Relaxed structures: MgZnCd2Te4

Biaxial strain was applied to MgZnCd2Te4 in the (010) plane. Positive strain is tensile. Indices refer to the conventional cell of the ordered crystal (Cm). The atoms and the rest of the lattice relaxed, so that the only stress is the imposed one.

MgZnCd2Te4 (Cm), relaxed in r2SCAN (our DFT code):
{"group": "Cm", "cell": {"a": 15.077, "b": 4.531, "c": 7.871, "beta": 99.89}, "sites": [["Cd", "2a", 0.0007, 0.5, 0.4995], ["Cd", "2a", 0.2474, 0.5, 0.2418], ["Mg", "2a", 0.2526, 0, 0.7557], ["Te", "2a", 0.0563, 0.5, 0.1707], ["Te", "2a", 0.0643, 0, 0.7029], ["Te", "2a", 0.31, 0, 0.4394], ["Te", "2a", 0.3218, 0.5, 0.9359], ["Zn", "2a", 0.0005, 0, 0.9988]]}

MgZnCd2Te4 (Cm), relaxed in LDA (SIESTA):
{"group": "Cm", "cell": {"a": 14.751, "b": 4.428, "c": 7.691, "beta": 99.93}, "sites": [["Cd", "2a", 0.0012, 0.5, 0.4971], ["Cd", "2a", 0.2469, 0.5, 0.2435], ["Mg", "2a", 0.2518, 0, 0.7556], ["Te", "2a", 0.0568, 0.5, 0.17], ["Te", "2a", 0.0624, 0, 0.7011], ["Te", "2a", 0.3108, 0, 0.4379], ["Te", "2a", 0.3225, 0.5, 0.9398], ["Zn", "2a", 0.0012, 0, 0.9998]]}

MgZnCd2Te4 (Cm), -3% biaxial strain in the (010) plane, relaxed in r2SCAN (our DFT code):
{"group": "Cm", "cell": {"a": 14.625, "b": 4.662, "c": 7.636, "beta": 99.89}, "sites": [["Cd", "2a", 0.0029, 0.5, 0.5027], ["Cd", "2a", 0.2484, 0.5, 0.2487], ["Mg", "2a", 0.2546, 0, 0.7621], ["Te", "2a", 0.0544, 0.5, 0.1646], ["Te", "2a", 0.0637, 0, 0.6975], ["Te", "2a", 0.3084, 0, 0.4368], ["Te", "2a", 0.3199, 0.5, 0.9321], ["Zn", "2a", 0.0014, 0, 0.0003]]}

MgZnCd2Te4 (Cm), -3% biaxial strain in the (010) plane, relaxed in PBEsol (our DFT code):
{"group": "Cm", "cell": {"a": 14.514, "b": 4.628, "c": 7.565, "beta": 99.9}, "sites": [["Cd", "2a", 0.0025, 0.5, 0.5018], ["Cd", "2a", 0.2484, 0.5, 0.2493], ["Mg", "2a", 0.2542, 0, 0.763], ["Te", "2a", 0.0548, 0.5, 0.1643], ["Te", "2a", 0.0626, 0, 0.6958], ["Te", "2a", 0.3084, 0, 0.4359], ["Te", "2a", 0.3206, 0.5, 0.9337], ["Zn", "2a", 0.0021, 0, 0.001]]}

MgZnCd2Te4 (Cm), -3% biaxial strain in the (010) plane, relaxed in LDA (SIESTA):
{"group": "Cm", "cell": {"a": 14.308, "b": 4.576, "c": 7.461, "beta": 99.92}, "sites": [["Cd", "2a", 0.0031, 0.5, 0.4957], ["Cd", "2a", 0.2485, 0.5, 0.2564], ["Mg", "2a", 0.2535, 0, 0.7681], ["Te", "2a", 0.0552, 0.5, 0.1584], ["Te", "2a", 0.0613, 0, 0.6893], ["Te", "2a", 0.3087, 0, 0.4399], ["Te", "2a", 0.3205, 0.5, 0.9395], ["Zn", "2a", 0.0027, 0, 0.9974]]}

MgZnCd2Te4 (Cm), -1.5% biaxial strain in the (010) plane, relaxed in r2SCAN (our DFT code):
{"group": "Cm", "cell": {"a": 14.851, "b": 4.593, "c": 7.754, "beta": 99.89}, "sites": [["Cd", "2a", 0.0017, 0.5, 0.5011], ["Cd", "2a", 0.2479, 0.5, 0.2449], ["Mg", "2a", 0.2535, 0, 0.7586], ["Te", "2a", 0.0555, 0.5, 0.168], ["Te", "2a", 0.064, 0, 0.7005], ["Te", "2a", 0.3092, 0, 0.4381], ["Te", "2a", 0.3209, 0.5, 0.934], ["Zn", "2a", 0.001, 0, 0.9997]]}

MgZnCd2Te4 (Cm), -1.5% biaxial strain in the (010) plane, relaxed in PBEsol (our DFT code):
{"group": "Cm", "cell": {"a": 14.739, "b": 4.558, "c": 7.682, "beta": 99.9}, "sites": [["Cd", "2a", 0.0015, 0.5, 0.5005], ["Cd", "2a", 0.2479, 0.5, 0.245], ["Mg", "2a", 0.253, 0, 0.7586], ["Te", "2a", 0.0559, 0.5, 0.1683], ["Te", "2a", 0.0629, 0, 0.6994], ["Te", "2a", 0.3094, 0, 0.4368], ["Te", "2a", 0.3215, 0.5, 0.9354], ["Zn", "2a", 0.0015, 0, 0.0007]]}

MgZnCd2Te4 (Cm), -1.5% biaxial strain in the (010) plane, relaxed in LDA (SIESTA):
{"group": "Cm", "cell": {"a": 14.529, "b": 4.499, "c": 7.576, "beta": 99.92}, "sites": [["Cd", "2a", 0.0021, 0.5, 0.4969], ["Cd", "2a", 0.2477, 0.5, 0.2491], ["Mg", "2a", 0.2526, 0, 0.7609], ["Te", "2a", 0.056, 0.5, 0.165], ["Te", "2a", 0.0619, 0, 0.6961], ["Te", "2a", 0.3098, 0, 0.4385], ["Te", "2a", 0.3216, 0.5, 0.9392], ["Zn", "2a", 0.0019, 0, 0.9992]]}

MgZnCd2Te4 (Cm), +1.5% biaxial strain in the (010) plane, relaxed in r2SCAN (our DFT code):
{"group": "Cm", "cell": {"a": 15.304, "b": 4.476, "c": 7.99, "beta": 99.89}, "sites": [["Cd", "2a", 0.0002, 0.5, 0.502], ["Cd", "2a", 0.253, 0, 0.7606], ["Mg", "2a", 0.2481, 0.5, 0.2465], ["Te", "2a", 0.1776, 0, 0.0623], ["Te", "2a", 0.1894, 0.5, 0.5593], ["Te", "2a", 0.4354, 0.5, 0.2952], ["Te", "2a", 0.4429, 0, 0.8271], ["Zn", "2a", 0.4998, 0.5, 0.002]]}

MgZnCd2Te4 (Cm), +1.5% biaxial strain in the (010) plane, relaxed in PBEsol (our DFT code):
{"group": "Cm", "cell": {"a": 15.188, "b": 4.437, "c": 7.916, "beta": 99.9}, "sites": [["Cd", "2a", 0.0003, 0.5, 0.5027], ["Cd", "2a", 0.253, 0, 0.7606], ["Mg", "2a", 0.2486, 0.5, 0.2469], ["Te", "2a", 0.177, 0, 0.0607], ["Te", "2a", 0.189, 0.5, 0.5607], ["Te", "2a", 0.4366, 0.5, 0.296], ["Te", "2a", 0.4423, 0, 0.8265], ["Zn", "2a", 0.4995, 0.5, 0.0012]]}

MgZnCd2Te4 (Cm), +1.5% biaxial strain in the (010) plane, relaxed in LDA (SIESTA):
{"group": "Cm", "cell": {"a": 14.972, "b": 4.364, "c": 7.807, "beta": 99.92}, "sites": [["Cd", "2a", 0.2535, 0, 0.76], ["Cd", "2a", 0.4995, 0, 0.5038], ["Mg", "2a", 0.249, 0.5, 0.2481], ["Te", "2a", 0.1769, 0, 0.059], ["Te", "2a", 0.1882, 0.5, 0.5614], ["Te", "2a", 0.4373, 0.5, 0.2956], ["Te", "2a", 0.4423, 0, 0.8267], ["Zn", "2a", 0.4997, 0.5, 0.0007]]}

MgZnCd2Te4 (Cm), +3% biaxial strain in the (010) plane, relaxed in r2SCAN (our DFT code):
{"group": "Cm", "cell": {"a": 15.53, "b": 4.427, "c": 8.108, "beta": 99.89}, "sites": [["Cd", "2a", 0.001, 0.5, 0.5031], ["Cd", "2a", 0.2532, 0, 0.7626], ["Mg", "2a", 0.2486, 0.5, 0.2482], ["Te", "2a", 0.1771, 0, 0.0608], ["Te", "2a", 0.1888, 0.5, 0.5583], ["Te", "2a", 0.4352, 0.5, 0.2939], ["Te", "2a", 0.4423, 0, 0.8255], ["Zn", "2a", 0.0001, 0, 0.0027]]}

MgZnCd2Te4 (Cm), +3% biaxial strain in the (010) plane, relaxed in PBEsol (our DFT code):
{"group": "Cm", "cell": {"a": 15.412, "b": 4.386, "c": 8.033, "beta": 99.9}, "sites": [["Cd", "2a", 0.0011, 0.5, 0.504], ["Cd", "2a", 0.2533, 0, 0.7626], ["Mg", "2a", 0.2491, 0.5, 0.2487], ["Te", "2a", 0.1765, 0, 0.0591], ["Te", "2a", 0.1884, 0.5, 0.5596], ["Te", "2a", 0.4364, 0.5, 0.2944], ["Te", "2a", 0.4417, 0, 0.8248], ["Zn", "2a", 0.4999, 0.5, 0.002]]}

MgZnCd2Te4 (Cm), +3% biaxial strain in the (010) plane, relaxed in LDA (SIESTA):
{"group": "Cm", "cell": {"a": 15.193, "b": 4.307, "c": 7.922, "beta": 99.92}, "sites": [["Cd", "2a", 0.0004, 0.5, 0.5048], ["Cd", "2a", 0.2538, 0, 0.7631], ["Mg", "2a", 0.2498, 0.5, 0.2508], ["Te", "2a", 0.1762, 0, 0.0577], ["Te", "2a", 0.1875, 0.5, 0.5607], ["Te", "2a", 0.4372, 0.5, 0.2932], ["Te", "2a", 0.4414, 0, 0.8239], ["Zn", "2a", 0.0001, 0, 0.0011]]}

MgZnCd2Te4 (Cm), +3% biaxial strain in the (010) plane, other dimensions held, relaxed in r2SCAN (our DFT code):
{"group": "Cm", "cell": {"a": 15.53, "b": 4.532, "c": 8.108, "beta": 99.89}, "sites": [["Cd", "2a", 0.0004, 0.5, 0.5017], ["Cd", "2a", 0.2528, 0, 0.7599], ["Mg", "2a", 0.2478, 0.5, 0.2466], ["Te", "2a", 0.1778, 0, 0.0618], ["Te", "2a", 0.1893, 0.5, 0.5597], ["Te", "2a", 0.4356, 0.5, 0.2958], ["Te", "2a", 0.4427, 0, 0.8272], ["Zn", "2a", 0.5, 0.5, 0.0024]]}

MgZnCd2Te4 (Cm), +3% biaxial strain in the (010) plane, other dimensions held, relaxed in PBEsol (our DFT code):
{"group": "Cm", "cell": {"a": 15.412, "b": 4.494, "c": 8.033, "beta": 99.9}, "sites": [["Cd", "2a", 0.0005, 0.5, 0.5025], ["Cd", "2a", 0.2528, 0, 0.7598], ["Mg", "2a", 0.2483, 0.5, 0.2469], ["Te", "2a", 0.1772, 0, 0.06], ["Te", "2a", 0.1889, 0.5, 0.5612], ["Te", "2a", 0.4369, 0.5, 0.2966], ["Te", "2a", 0.4422, 0, 0.8266], ["Zn", "2a", 0.4997, 0.5, 0.0016]]}

MgZnCd2Te4 (Cm), +3% biaxial strain in the (010) plane, other dimensions held, relaxed in LDA (SIESTA):
{"group": "Cm", "cell": {"a": 15.193, "b": 4.428, "c": 7.922, "beta": 99.92}, "sites": [["Cd", "2a", 0.2533, 0, 0.7592], ["Cd", "2a", 0.4998, 0, 0.5036], ["Mg", "2a", 0.2487, 0.5, 0.2479], ["Te", "2a", 0.1768, 0, 0.0581], ["Te", "2a", 0.1882, 0.5, 0.5624], ["Te", "2a", 0.4379, 0.5, 0.2964], ["Te", "2a", 0.4421, 0, 0.8268], ["Zn", "2a", 0.4996, 0.5, 0.0009]]}
